Relaxed structures: K4IrO4

Films of K4IrO4 with (100) faces were cut to different thicknesses. Each has the bulk's composition, and bare surfaces. Indices refer to the conventional cell of the ordered crystal (I4/m). The in-plane lattice was held at the bulk's, and all atoms relaxed.

The (100) surface of K4IrO4 (I4/m), 7.8 Å film, spin-polarized, relaxed in PBEsol:
18
Lattice="5.3329 0 0 0 7.8084 0 0 0 20.5593" pbc="T T F"
O 2.666 4.721 6.341
K 0 3.387 6.391
K 2.666 7.245 6.64
O 2.666 2.278 7.505
Ir 2.666 4.083 8.13
O 2.666 5.933 8.747
K 0 6.092 9.262
K 2.666 0.944 9.808
O 2.666 3.491 9.95
O 0 0.413 10.61
K 0 2.96 10.752
K 2.666 5.62 11.297
O 0 5.78 11.813
Ir 0 7.629 12.429
O 0 1.626 13.054
K 0 4.467 13.92
K 2.666 0.517 14.168
O 0 6.992 14.218

The (100) surface of K4IrO4 (I4/m), 11.7 Å film, spin-polarized, relaxed in PBEsol:
27
Lattice="5.3329 0 0 0 7.8084 0 0 0 24.4635" pbc="T T F"
O 2.666 4.745 6.346
K 0 3.392 6.376
K 2.666 7.251 6.633
O 2.666 2.299 7.477
Ir 2.666 4.095 8.131
O 2.666 5.933 8.761
K 0 6.165 9.184
K 2.666 0.911 9.704
O 2.666 3.482 9.949
O 0 0.537 10.4
K 0 3.094 10.498
K 2.666 5.594 11.404
O 0 5.96 11.706
Ir 0 0 12.232
O 0 1.848 12.757
K 2.666 2.215 13.059
K 0 4.714 13.966
O 0 7.271 14.063
O 2.666 4.326 14.514
K 2.666 6.897 14.76
K 0 1.643 15.279
O 2.666 1.875 15.702
Ir 2.666 3.713 16.332
O 2.666 5.51 16.987
K 2.666 0.557 17.83
O 2.666 3.063 18.117
K 0 4.416 18.088

The (100) surface of K4IrO4 (I4/m), 15.6 Å film, spin-polarized, relaxed in PBEsol:
36
Lattice="5.3329 0 0 0 7.8084 0 0 0 28.3677" pbc="T T F"
K 0 3.373 6.4
O 2.666 4.724 6.369
K 2.666 7.227 6.648
O 2.666 2.28 7.501
Ir 2.666 4.077 8.156
O 2.666 5.915 8.782
K 0 6.184 9.193
K 2.666 0.887 9.719
O 2.666 3.461 9.973
O 0 0.554 10.43
K 0 3.092 10.5
K 2.666 5.568 11.448
O 0 5.976 11.694
Ir 0 0.003 12.258
O 0 1.842 12.801
K 2.666 2.281 12.962
K 0 4.629 13.84
O 0 7.247 14.089
O 2.666 4.466 14.279
K 2.666 7.083 14.528
K 0 1.623 15.406
O 2.666 2.062 15.567
Ir 2.666 3.901 16.11
O 2.666 5.737 16.674
K 0 6.144 16.919
K 2.666 0.813 17.868
O 2.666 3.35 17.937
O 0 0.443 18.394
K 0 3.017 18.649
K 2.666 5.529 19.174
O 0 5.798 19.586
Ir 0 7.636 20.212
O 0 1.624 20.867
K 0 4.486 21.72
K 2.666 0.531 21.968
O 0 6.989 21.998
